Relaxed structures: Hf3Mn2Ag

In Hf3Mn2Ag, one Ag atom in 4 was replaced by Zn or Au. All runs used one cell of 24 atoms, in which the atoms and the lattice relaxed.

Hf3Mn2Ag (P4/mmm), relaxed in vdW-DF2 (VASP):
{"group": "P4/mmm", "cell": {"a": 3.22, "c": 10.618}, "sites": [["Ag", "1d", 0.5, 0.5, 0.5], ["Hf", "1a", 0, 0, 0], ["Hf", "2g", 0, 0, 0.2957], ["Mn", "2h", 0.5, 0.5, 0.158]]}

Zn substituting for Ag in Hf3Mn2Ag (P4/mmm), 1 in 4, relaxed in r2SCAN (VASP):
{"group": "I4/mmm", "cell": {"a": 6.334, "c": 20.073}, "sites": [["Ag", "2a", 0, 0, 0], ["Ag", "4c", 0, 0.5, 0], ["Hf", "8f", 0.25, 0.25, 0.25], ["Hf", "16m", 0.2483, 0.2483, 0.4022], ["Mn", "4e", 0, 0, 0.1682], ["Mn", "4e", 0, 0, 0.3309], ["Mn", "8g", 0, 0.5, 0.169], ["Zn", "2b", 0, 0, 0.5]]}

Zn substituting for Ag in Hf3Mn2Ag (P4/mmm), 1 in 4, relaxed in PBEsol (VASP):
{"group": "I4/mmm", "cell": {"a": 6.25, "c": 20.116}, "sites": [["Ag", "2a", 0, 0, 0], ["Ag", "4c", 0, 0.5, 0], ["Hf", "8f", 0.25, 0.25, 0.25], ["Hf", "16m", 0.2488, 0.2488, 0.402], ["Mn", "4e", 0, 0, 0.1695], ["Mn", "4e", 0, 0, 0.3304], ["Mn", "8g", 0, 0.5, 0.17], ["Zn", "2b", 0, 0, 0.5]]}

Zn substituting for Ag in Hf3Mn2Ag (P4/mmm), 1 in 4, relaxed in vdW-DF2 (VASP):
{"group": "I4/mmm", "cell": {"a": 6.457, "c": 20.952}, "sites": [["Ag", "2a", 0, 0, 0], ["Ag", "4c", 0, 0.5, 0], ["Hf", "8f", 0.25, 0.25, 0.25], ["Hf", "16m", 0.2489, 0.2489, 0.3997], ["Mn", "4e", 0, 0, 0.1699], ["Mn", "4e", 0, 0, 0.33], ["Mn", "8g", 0, 0.5, 0.1702], ["Zn", "2b", 0, 0, 0.5]]}

Au substituting for Ag in Hf3Mn2Ag (P4/mmm), 1 in 4, relaxed in r2SCAN (VASP):
{"group": "I4/mmm", "cell": {"a": 6.328, "c": 20.195}, "sites": [["Ag", "2a", 0, 0, 0], ["Ag", "4c", 0, 0.5, 0], ["Au", "2b", 0, 0, 0.5], ["Hf", "8f", 0.25, 0.25, 0.25], ["Hf", "16m", 0.2496, 0.2496, 0.0986], ["Mn", "4e", 0, 0, 0.1696], ["Mn", "4e", 0, 0, 0.3308], ["Mn", "8g", 0, 0.5, 0.1692]]}

Au substituting for Ag in Hf3Mn2Ag (P4/mmm), 1 in 4, relaxed in PBEsol (VASP):
{"group": "I4/mmm", "cell": {"a": 6.234, "c": 20.296}, "sites": [["Ag", "2a", 0, 0, 0], ["Ag", "4c", 0, 0.5, 0], ["Au", "2b", 0, 0, 0.5], ["Hf", "8f", 0.25, 0.25, 0.25], ["Hf", "16m", 0.2499, 0.2499, 0.099], ["Mn", "4e", 0, 0, 0.1706], ["Mn", "4e", 0, 0, 0.3295], ["Mn", "8g", 0, 0.5, 0.1702]]}

Au substituting for Ag in Hf3Mn2Ag (P4/mmm), 1 in 4, relaxed in vdW-DF2 (VASP):
{"group": "I4/mmm", "cell": {"a": 6.448, "c": 21.138}, "sites": [["Ag", "2a", 0, 0, 0], ["Ag", "4c", 0, 0.5, 0], ["Au", "2b", 0, 0, 0.5], ["Hf", "8f", 0.25, 0.25, 0.25], ["Hf", "16m", 0.25, 0.25, 0.3985], ["Mn", "4e", 0, 0, 0.1707], ["Mn", "4e", 0, 0, 0.3289], ["Mn", "8g", 0, 0.5, 0.1706]]}
